Relaxed structures: Ba3SSe2

In Ba3SSe2, a fraction x of the Ba atoms was replaced by Sr. Every composition used one cell of 12 atoms with 6 of these sites, and the atoms and the lattice relaxed.

Ba5SrS2Se4 (C2/m), relaxed in HSE06:
{"group": "C2/m", "cell": {"a": 23.885, "b": 4.595, "c": 7.963, "beta": 109.46}, "sites": [["Ba", "2d", 0, 0.5, 0.5], ["Ba", "4i", 0.1681, 0, 0.4998], ["Ba", "4i", 0.1697, 0.5, 0.0046], ["S", "4i", 0.249, 0.5, 0.7458], ["Se", "4i", 0.081, 0.5, 0.2405], ["Se", "4i", 0.0835, 0, 0.7574], ["Sr", "2a", 0, 0, 0]]}

Ba5SrS2Se4 (C2/m), relaxed in PBEsol:
{"group": "C2/m", "cell": {"a": 23.584, "b": 4.538, "c": 7.863, "beta": 109.47}, "sites": [["Ba", "2d", 0, 0.5, 0.5], ["Ba", "4i", 0.168, 0, 0.4996], ["Ba", "4i", 0.1699, 0.5, 0.0049], ["S", "4i", 0.2489, 0.5, 0.7455], ["Se", "4i", 0.081, 0.5, 0.2403], ["Se", "4i", 0.0835, 0, 0.7576], ["Sr", "2a", 0, 0, 0]]}

Ba5SrS2Se4 (C2/m), relaxed in r2SCAN:
{"group": "C2/m", "cell": {"a": 23.926, "b": 4.603, "c": 7.978, "beta": 109.47}, "sites": [["Ba", "2d", 0, 0.5, 0.5], ["Ba", "4i", 0.1679, 0, 0.4995], ["Ba", "4i", 0.1697, 0.5, 0.0046], ["S", "4i", 0.2489, 0.5, 0.7456], ["Se", "4i", 0.0808, 0.5, 0.24], ["Se", "4i", 0.0834, 0, 0.7577], ["Sr", "2a", 0, 0, 0]]}

Ba3Sr3S2Se4 (Cm), relaxed in PBEsol:
{"group": "Cm", "cell": {"a": 23.167, "b": 4.455, "c": 7.731, "beta": 109.49}, "sites": [["Ba", "2a", 0.0023, 0, 0.0053], ["Ba", "2a", 0.1685, 0.5, 0.9985], ["Ba", "2a", 0.3293, 0.5, 0.4959], ["S", "2a", 0.249, 0, 0.2458], ["S", "2a", 0.251, 0.5, 0.7543], ["Se", "2a", 0.0815, 0, 0.7309], ["Se", "2a", 0.0887, 0.5, 0.2729], ["Se", "2a", 0.414, 0.5, 0.2444], ["Se", "2a", 0.4159, 0, 0.7518], ["Sr", "2a", 0.1715, 0, 0.5082], ["Sr", "2a", 0.33, 0, 0.9964], ["Sr", "2a", 0.4983, 0, 0.4956]]}

Ba3Sr3S2Se4 (Cm), relaxed in r2SCAN:
{"group": "Cm", "cell": {"a": 23.481, "b": 4.516, "c": 7.84, "beta": 109.49}, "sites": [["Ba", "2a", 0.0022, 0, 0.0051], ["Ba", "2a", 0.1685, 0.5, 0.9986], ["Ba", "2a", 0.3294, 0.5, 0.4961], ["S", "2a", 0.249, 0, 0.2458], ["S", "2a", 0.251, 0.5, 0.7542], ["Se", "2a", 0.0814, 0, 0.7307], ["Se", "2a", 0.0888, 0.5, 0.273], ["Se", "2a", 0.414, 0.5, 0.2445], ["Se", "2a", 0.4159, 0, 0.7517], ["Sr", "2a", 0.1712, 0, 0.508], ["Sr", "2a", 0.3301, 0, 0.9966], ["Sr", "2a", 0.4985, 0, 0.4958]]}

BaSr5S2Se4 (Cm), relaxed in PBEsol:
{"group": "Cm", "cell": {"a": 22.723, "b": 4.369, "c": 7.573, "beta": 109.46}, "sites": [["Ba", "2a", 0.3295, 0.5, 0.496], ["S", "2a", 0.2458, 0, 0.2379], ["S", "2a", 0.2483, 0.5, 0.7558], ["Se", "2a", 0.0842, 0, 0.7482], ["Se", "2a", 0.0862, 0.5, 0.2555], ["Se", "2a", 0.4167, 0.5, 0.2428], ["Se", "2a", 0.4192, 0, 0.7598], ["Sr", "2a", 0.0005, 0.5, 0.4991], ["Sr", "2a", 0.0025, 0, 0.0039], ["Sr", "2a", 0.1682, 0.5, 0.9997], ["Sr", "2a", 0.1694, 0, 0.5047], ["Sr", "2a", 0.3295, 0, 0.9965]]}

BaSr5S2Se4 (Cm), relaxed in r2SCAN:
{"group": "Cm", "cell": {"a": 23.014, "b": 4.425, "c": 7.671, "beta": 109.46}, "sites": [["Ba", "2a", 0.3296, 0.5, 0.4961], ["S", "2a", 0.2457, 0, 0.2376], ["S", "2a", 0.2483, 0.5, 0.756], ["Se", "2a", 0.0842, 0, 0.7483], ["Se", "2a", 0.0861, 0.5, 0.2554], ["Se", "2a", 0.4168, 0.5, 0.2428], ["Se", "2a", 0.4193, 0, 0.76], ["Sr", "2a", 0.0006, 0.5, 0.4992], ["Sr", "2a", 0.0025, 0, 0.0038], ["Sr", "2a", 0.1681, 0.5, 0.9997], ["Sr", "2a", 0.1692, 0, 0.5045], ["Sr", "2a", 0.3296, 0, 0.9966]]}
